Nb6SnWS16 (Pm)

This crystal was derived from Nb3WS8 (R3m) by replacing 50% of the W by Sn in an ordered pattern.

How was it computed?
The geometry is from rev-vdW-DF2 (Quantum ESPRESSO, 60 Ry cutoff) under symmetry constraints.

Computing times, on virtual CPUs of a shared Intel Xeon server
Method | k-points | One run
rev-vdW-DF2 (Quantum ESPRESSO) | 9×5×1 | 12 min on 16 CPUs
r2SCAN+D3(BJ) (VASP) | 9×5×1 | not given
MS-PBEl (VASP) | 9×5×1 | not given
One run is the wall time to compute the 24-atom cell from scratch, at fixed geometry with those k-points, plus any analysis of its bands, orbitals and charges, which differs between methods.

The formation energy's elemental references include the S8 molecule. The density of states is a broadened average over interpolated bands, and can be 20% or more from the value at the Fermi level itself. A review of the runs doubts the density of states, as the average over energy may be far from the value at the Fermi level itself, and can even change the other way.

What does the calculation predict?
Property | rev-vdW-DF2
Formation energy (eV/atom) | −1.001
Volume per atom (Å³) | 19.66
Density of states within 0.4 eV of E_F (states/eV per atom) | 0.65

It has no band gap in rev-vdW-DF2, and the states at the Fermi level are mainly Nb d and S p. The tight-binding model GFN1-xTB has no result, as it relaxes the crystal to another structure.

What is known of its stability?
Its rev-vdW-DF2 energy of mixing from Nb3WS8 and Nb3SnS8 in the R3m structure is +36 meV/atom.

Where are the atoms?
The crystal is monoclinic (Pm). Its primitive cell in POSCAR format:
Nb6SnWS16
1.0
-1.6671 -2.8875 0
-5.0911 2.9394 -0.0016
1.6898 -0.9756 -24.0731
S Nb Sn W
16 6 1 1
Direct
0 0.089 0.184
0.5 0.5362 0.1838
0 0.1351 0.3143
0.5 0.5745 0.3163
0 0.3119 0.9361
0.5 0.8129 0.9354
0.5 0.8559 0.0654
0 0.354 0.0645
0.5 0.0616 0.6851
0 0.5615 0.6852
0.5 0.1042 0.8145
0 0.6042 0.8144
0 0.8103 0.4342
0.5 0.3096 0.4351
0 0.8529 0.564
0.5 0.3521 0.5636
0 0.9981 0.0001
0.5 0.5047 0.0002
0 0.2504 0.7496
0.5 0.7507 0.7496
0.5 0.997 0.4992
0 0.5008 0.499
0 0.7539 0.2509
0.5 0.2495 0.2485